Relaxed structures: PtPdSi

In PtPdSi, every Pd atom was replaced by Co, Ni or Ir. Each began in the structure of PtPdSi, and the atoms and the lattice relaxed within its symmetry.

PtPdSi (Pm), relaxed in RPBE (SIESTA):
{"group": "Pm", "cell": {"a": 6.484, "b": 3.592, "c": 6.599, "beta": 119.06}, "sites": [["Pd", "1a", 0.006, 0, 0.7382], ["Pd", "1a", 0.7335, 0, 0.9994], ["Pd", "1b", 0.3896, 0.5, 0.9879], ["Pt", "1a", 0.2701, 0, 0.2662], ["Pt", "1b", 0.61, 0.5, 0.6184], ["Pt", "1b", 0.9745, 0.5, 0.3816], ["Si", "1a", 0.3361, 0, 0.6603], ["Si", "1a", 0.6746, 0, 0.3419], ["Si", "1b", 0.0055, 0.5, 0.0062]]}

PtCoSi (Pm), spin-polarized, relaxed in RPBE (SIESTA) (doubtful):
{"group": "Pm", "cell": {"a": 6.089, "b": 3.653, "c": 6.11, "beta": 117.33}, "sites": [["Co", "1a", 0.7469, 0, 0.0006], ["Co", "1a", 0.9977, 0, 0.7378], ["Co", "1b", 0.9762, 0.5, 0.4071], ["Pt", "1a", 0.2527, 0, 0.2666], ["Pt", "1b", 0.3828, 0.5, 0.9649], ["Pt", "1b", 0.6279, 0.5, 0.6017], ["Si", "1a", 0.3454, 0, 0.6836], ["Si", "1a", 0.6818, 0, 0.334], ["Si", "1b", 0.9887, 0.5, 0.0037]]}

PtNiSi (Pm), relaxed in RPBE (SIESTA):
{"group": "Pm", "cell": {"a": 6.176, "b": 3.552, "c": 6.23, "beta": 117.91}, "sites": [["Ni", "1a", 0.0042, 0, 0.7408], ["Ni", "1a", 0.7447, 0, 0.0049], ["Ni", "1b", 0.9603, 0.5, 0.3789], ["Pt", "1a", 0.2563, 0, 0.2684], ["Pt", "1b", 0.3887, 0.5, 0.9728], ["Pt", "1b", 0.6282, 0.5, 0.6127], ["Si", "1a", 0.3399, 0, 0.6784], ["Si", "1a", 0.683, 0, 0.3404], ["Si", "1b", 0.9947, 0.5, 0.0028]]}

PtIrSi (Pm), relaxed in RPBE (SIESTA):
{"group": "Pm", "cell": {"a": 6.238, "b": 3.795, "c": 6.261, "beta": 115.11}, "sites": [["Ir", "1a", 0.2632, 0, 0.2668], ["Ir", "1a", 0.7516, 0, 0.0092], ["Ir", "1b", 0.6087, 0.5, 0.6286], ["Pt", "1a", 0.0164, 0, 0.7295], ["Pt", "1b", 0.3881, 0.5, 0.9659], ["Pt", "1b", 0.9375, 0.5, 0.3757], ["Si", "1a", 0.368, 0, 0.6725], ["Si", "1a", 0.6623, 0, 0.3454], ["Si", "1b", 0.0042, 0.5, 0.0064]]}

PtCoSi (Pm), held on the lattice of PtPdSi, spin-polarized, relaxed in PBEsol (VASP):
{"group": "Pm", "cell": {"a": 6.388, "b": 3.519, "c": 6.467, "beta": 119.16}, "sites": [["Co", "1a", 0.0045, 0, 0.7451], ["Co", "1a", 0.7379, 0, 0.007], ["Co", "1b", 0.3818, 0.5, 0.9506], ["Pt", "1a", 0.2814, 0, 0.2571], ["Pt", "1b", 0.6018, 0.5, 0.651], ["Pt", "1b", 0.9669, 0.5, 0.3731], ["Si", "1a", 0.329, 0, 0.6744], ["Si", "1a", 0.6905, 0, 0.3489], ["Si", "1b", 0.0063, 0.5, 0.9927]]}

PtCoSi (Pm), held on the lattice of PtPdSi, spin-polarized, relaxed in RPBE (SIESTA):
{"group": "Pm", "cell": {"a": 6.484, "b": 3.593, "c": 6.596, "beta": 119.02}, "sites": [["Co", "1a", 0.0099, 0, 0.7459], ["Co", "1a", 0.7286, 0, 0.0034], ["Co", "1b", 0.4073, 0.5, 0.9721], ["Pt", "1a", 0.2752, 0, 0.2544], ["Pt", "1b", 0.6018, 0.5, 0.6475], ["Pt", "1b", 0.9551, 0.5, 0.3649], ["Si", "1a", 0.3269, 0, 0.6667], ["Si", "1a", 0.689, 0, 0.3553], ["Si", "1b", 0.0063, 0.5, 0.9898]]}
